Crystal record: MnPd6Au2 (C2/m)

The starting structure is a calculated one from the Open Quantum Materials Database.

We optimised the atoms and lattice with plane-wave PBEsol in VASP, keeping the symmetry. For comparison we relaxed it with the machine-learned potential MACE-MPA-0 and r2SCAN (VASP).

Computing times, on virtual CPUs of a shared Intel Xeon server
Method | k-points | One run
PBEsol (VASP) | 9×9×4 | not given
r2SCAN (VASP) | 9×9×4 | not given
MACE-MPA-0 | n/a | under 1 s on 1 CPU
PBEsol+DMFT (w2dynamics) | 10×10×4 | 19 min on 16 CPUs
One run is the wall time to compute the 9-atom cell from scratch, at fixed geometry with those k-points, plus any analysis of its bands, orbitals and charges, which differs between methods. DMFT's k-points and times are for primitive cells, which can have fewer atoms, and one run covers its bands and all the iterations of its loop.

The formation energy's elemental references include antiferromagnetic fcc Mn. The density of states is a broadened average over interpolated bands, and can be 20% or more from the value at the Fermi level itself. The spins were started parallel, and another order may lie lower.

{"space_group": "C2/m (No. 12)", "abc_angstrom": [8.743, 3.921, 8.265], "angles": [90, 108.04, 90], "sites": [["Mn", "2a", 0, 0, 0], ["Pd", "4i", 0.0008, 0, 0.6692], ["Pd", "4i", 0.3337, 0, 0.1095], ["Pd", "4i", 0.3348, 0, 0.4451], ["Au", "4i", 0.6657, 0, 0.2208]]}

At 0 K, MACE-MPA-0 finds no imaginary vibration in a supercell of 72 atoms.

Property | Method and value
Formation energy (eV/atom) | PBEsol gives −0.127, MACE-MPA-0 gives −0.150, r2SCAN gives −0.228
Spin moment per atom (μB) | PBEsol gives 0.55, r2SCAN gives 0.61
Volume per atom (Å³) | PBEsol gives 14.97, MACE-MPA-0 gives 15.98, r2SCAN gives 15.51
Bulk modulus (GPa) | MACE-MPA-0 gives 141
Density of states at E_F (states/eV per atom) | PBEsol gives 0.89, r2SCAN gives 0.75

It has no band gap in PBEsol, and the states at the Fermi level are mainly Pd d. r2SCAN-L in the program VASP has no result, as it failed a test of convergence. Dynamical mean-field theory (PBEsol+DMFT in w2dynamics; U = 6 eV and J = 0.76 eV on Mn d; U = 5.1 eV and J = 0.7 eV on Pd d) describes the paramagnet at 600 K. Such results depend on U and J. The paramagnet is a metal whose carriers scatter off the localised d electrons of Mn, so no mass enhancement is given. It has unscreened d moments of up to 4.1 μB.